Relaxed structures: NaGaTe2

In NaGaTe2, one Te atom in 16 was replaced by I or Bi. All runs used one cell of 32 atoms, in which the atoms and the lattice relaxed.

NaGaTe2 (I-42d), relaxed in SOGGA (VASP):
{"group": "I-42d", "cell": {"a": 7.22, "c": 9.891}, "sites": [["Ga", "4b", 0, 0, 0.5], ["Na", "4a", 0, 0, 0], ["Te", "8d", 0.1951, 0.25, 0.625]]}

I substituting for Te in NaGaTe2 (I-42d), 1 in 16, spin-polarized, relaxed in r2SCAN (VASP):
32
Lattice="7.1433 -7.0462 -0.1023 -7.1433 -7.0462 0.1023 0.1546 -7.0462 -10.9553" pbc="T T T"
Na 7.286 -14.028 -10.973
Te -1.752 -12.226 -9.754
Te 2.432 -8.751 -9.742
Te 2.329 -15.944 -9.586
Te 5.069 -12.361 -9.586
Ga -3.15 -14.011 -8.424
Ga 3.641 -14.109 -8.231
Na 0.23 -10.387 -8.197
Na 0.169 -17.683 -8.138
Te -1.614 -15.5 -6.891
Te 1.882 -12.703 -6.873
I -5.261 -13.008 -6.77
Te -1.764 -8.454 -6.752
Ga 0.124 -14.109 -5.515
Na -3.547 -10.637 -5.505
Na 3.535 -10.387 -5.549
Ga -0.229 -6.965 -5.219
Te -1.304 -12.361 -4.16
Te -5.707 -8.897 -4.057
Te 1.333 -8.751 -4.003
Te -1.627 -5.18 -3.889
Na 3.622 -6.982 -2.875
Ga 0.039 -10.624 -2.71
Ga -0.037 -3.474 -2.692
Na -3.637 -7.149 -2.541
Te 1.788 -4.923 -1.46
Te 5.377 -9.062 -1.446
Te 1.822 -11.969 -1.33
Te -1.766 -9.292 -1.344
Ga 3.647 -10.52 -0.098
Na 0.104 -7.149 -0.147
Ga 3.572 -3.578 -0.08

I substituting for Te in NaGaTe2 (I-42d), 1 in 16, spin-polarized, relaxed in PBEsol (VASP):
32
Lattice="7.1772 -7.0942 -0.0884 -7.1772 -7.0942 0.0884 0.139 -7.0942 -10.608" pbc="T T T"
Na 7.298 -14.12 -10.614
Te -1.78 -12.304 -9.45
Te 2.423 -8.8 -9.441
Te 2.318 -16.049 -9.277
Te 5.07 -12.444 -9.273
Ga -3.183 -14.109 -8.17
Ga 3.645 -14.211 -7.962
Na 0.153 -17.808 -7.888
Na 0.222 -10.464 -7.932
Te -1.634 -15.607 -6.679
Te 1.881 -12.793 -6.652
I -5.296 -13.097 -6.564
Te -1.781 -8.513 -6.537
Na 3.54 -10.464 -5.373
Ga 0.118 -14.211 -5.342
Na -3.568 -10.714 -5.327
Ga -0.232 -7.015 -5.046
Te -1.308 -12.444 -4.031
Te -5.733 -8.954 -3.939
Te 1.34 -8.8 -3.863
Te -1.634 -5.21 -3.766
Na 3.642 -7.025 -2.779
Ga 0.043 -10.698 -2.622
Ga -0.039 -3.493 -2.61
Na -3.656 -7.201 -2.429
Te 5.4 -9.124 -1.392
Te 1.788 -4.953 -1.42
Te 1.836 -12.047 -1.276
Te -1.777 -9.361 -1.304
Na 0.102 -7.201 -0.179
Ga 3.663 -10.588 -0.086
Ga 3.58 -3.604 -0.074

I substituting for Te in NaGaTe2 (I-42d), 1 in 16, spin-polarized, relaxed in SOGGA (VASP) (doubtful: it relaxed to a cell whose proportions differ from the given one's by over 8%):
32
Lattice="7.223 -7.1397 -0.0964 -7.223 -7.1397 0.0964 0.1578 -7.1397 -10.2207" pbc="T T T"
Na 0.115 -21.314 -10.133
Te 2.45 -8.828 -9.162
Te -1.763 -12.396 -9.134
Te 2.359 -16.178 -8.904
Te 5.11 -12.509 -8.91
Ga -3.203 -14.186 -7.9
Ga 3.69 -14.308 -7.658
Na 0.253 -10.524 -7.68
Na 0.163 -17.918 -7.519
Te -1.664 -15.703 -6.442
Te 1.904 -12.882 -6.412
I -5.319 -13.197 -6.316
Te -1.75 -8.563 -6.285
Ga 0.118 -14.308 -5.166
Na -3.577 -10.779 -5.209
Na 3.556 -10.524 -5.144
Ga -0.212 -7.046 -4.828
Te -1.301 -12.509 -3.914
Te -5.774 -9.039 -3.824
Te 1.359 -8.828 -3.662
Te -1.651 -5.257 -3.594
Na 3.694 -7.034 -2.691
Ga 0.052 -10.77 -2.524
Ga -0.043 -3.517 -2.515
Na -3.695 -7.285 -2.306
Te 1.789 -4.988 -1.366
Te -1.786 -9.439 -1.253
Te 5.437 -9.177 -1.35
Te 1.862 -12.127 -1.238
Na 0.123 -7.285 -0.201
Ga 3.599 -3.63 -0.079
Ga -3.529 -3.517 0.008

Bi substituting for Te in NaGaTe2 (I-42d), 1 in 16, spin-polarized, relaxed in r2SCAN (VASP):
32
Lattice="7.2257 -7.2275 -0.0548 -7.2257 -7.2275 0.0548 0.0811 -7.2275 -10.3198" pbc="T T T"
Ga 3.696 -10.883 -10.303
Ga -3.503 -10.88 -10.242
Te 2.335 -16.143 -9.228
Te -2.102 -12.801 -9.144
Te 5.101 -12.718 -9.048
Te 2.3 -9.055 -9.047
Na -0.089 -17.746 -8.395
Na 0.016 -10.88 -7.868
Ga 3.657 -14.468 -7.722
Ga -3.55 -14.45 -7.628
Te 1.857 -13.036 -6.464
Te -1.72 -15.935 -6.445
Bi -5.369 -12.837 -6.409
Te -1.791 -8.707 -6.428
Ga 0.057 -14.468 -5.206
Ga 0.038 -7.222 -5.245
Na 3.699 -10.88 -5.059
Na -3.423 -10.518 -4.477
Te -1.387 -12.718 -3.879
Te 1.415 -9.055 -3.88
Te -1.409 -5.574 -3.728
Te -5.846 -8.916 -3.644
Ga 0.018 -10.883 -2.624
Ga -0.008 -3.652 -2.63
Na 3.676 -7.323 -2.532
Na -3.635 -7.174 -2.056
Te 1.933 -4.994 -1.468
Te -1.796 -9.522 -1.276
Te 5.429 -9.536 -1.331
Te 1.7 -12.222 -1.14
Na 0.042 -7.174 -0.497
Na -0.043 -0.096 -0.076

Bi substituting for Te in NaGaTe2 (I-42d), 1 in 16, spin-polarized, relaxed in PBEsol (VASP):
32
Lattice="7.2745 -7.2712 -0.0581 -7.2745 -7.2712 0.0581 0.0899 -7.2712 -9.8454" pbc="T T T"
Ga 3.754 -10.948 -9.795
Ga -3.534 -10.951 -9.728
Te 2.365 -16.176 -8.889
Te -2.128 -12.912 -8.731
Te 5.179 -12.815 -8.64
Te 2.33 -9.111 -8.607
Na -0.03 -17.87 -8.144
Na -0.013 -10.93 -7.549
Ga 3.684 -14.537 -7.358
Ga -3.555 -14.555 -7.206
Te -1.679 -16.062 -6.17
Te 1.875 -13.076 -6.168
Bi -5.4 -12.917 -6.11
Te -1.845 -8.791 -6.108
Ga 0.03 -7.284 -5.072
Ga 0.066 -14.537 -4.978
Na 3.763 -10.93 -4.787
Na -3.495 -10.599 -4.133
Te -1.43 -12.815 -3.696
Te 1.42 -9.111 -3.729
Te -1.397 -5.641 -3.547
Te -5.89 -8.905 -3.389
Ga -0.005 -10.948 -2.541
Ga 0.01 -3.68 -2.549
Na 3.68 -7.42 -2.297
Na -3.641 -7.164 -1.756
Te 2.004 -4.996 -1.468
Te 5.467 -9.649 -1.274
Te -1.807 -9.568 -1.216
Te 1.656 -12.267 -1.022
Na 0.027 -7.164 -0.676
Na 7.254 -7.42 -0.251

Bi substituting for Te in NaGaTe2 (I-42d), 1 in 16, spin-polarized, relaxed in SOGGA (VASP) (doubtful: it relaxed to a cell whose proportions differ from the given one's by over 8%):
32
Lattice="7.3152 -7.2984 -0.0598 -7.3152 -7.2984 0.0598 0.0956 -7.2984 -9.4742" pbc="T T T"
Ga 3.788 -10.987 -9.421
Ga -3.558 -10.996 -9.342
Te 2.387 -16.211 -8.607
Te -2.136 -12.953 -8.374
Te 5.224 -12.836 -8.277
Te 2.354 -9.146 -8.267
Na 0.035 -17.969 -7.861
Na -0.007 -10.961 -7.231
Ga 3.707 -14.584 -7.087
Ga -3.557 -14.622 -6.885
Te -1.657 -16.136 -5.943
Te 1.889 -13.124 -5.936
Bi -5.427 -12.982 -5.877
Te -1.881 -8.838 -5.87
Ga 0.019 -7.324 -4.928
Ga 0.07 -14.584 -4.786
Na 3.784 -10.961 -4.642
Na -3.573 -10.671 -3.952
Te -1.447 -12.836 -3.596
Te 1.423 -9.146 -3.606
Te -1.402 -5.654 -3.439
Te -5.925 -8.912 -3.205
Ga -0.011 -10.987 -2.452
Ga 0.02 -3.698 -2.471
Na 3.724 -7.464 -2.255
Na -3.66 -7.173 -1.619
Te 2.05 -5.02 -1.473
Te 5.498 -9.706 -1.229
Te -1.817 -9.589 -1.169
Te 1.631 -12.318 -0.925
Na 0.027 -7.173 -0.72
Na -0.043 -0.165 -0.144
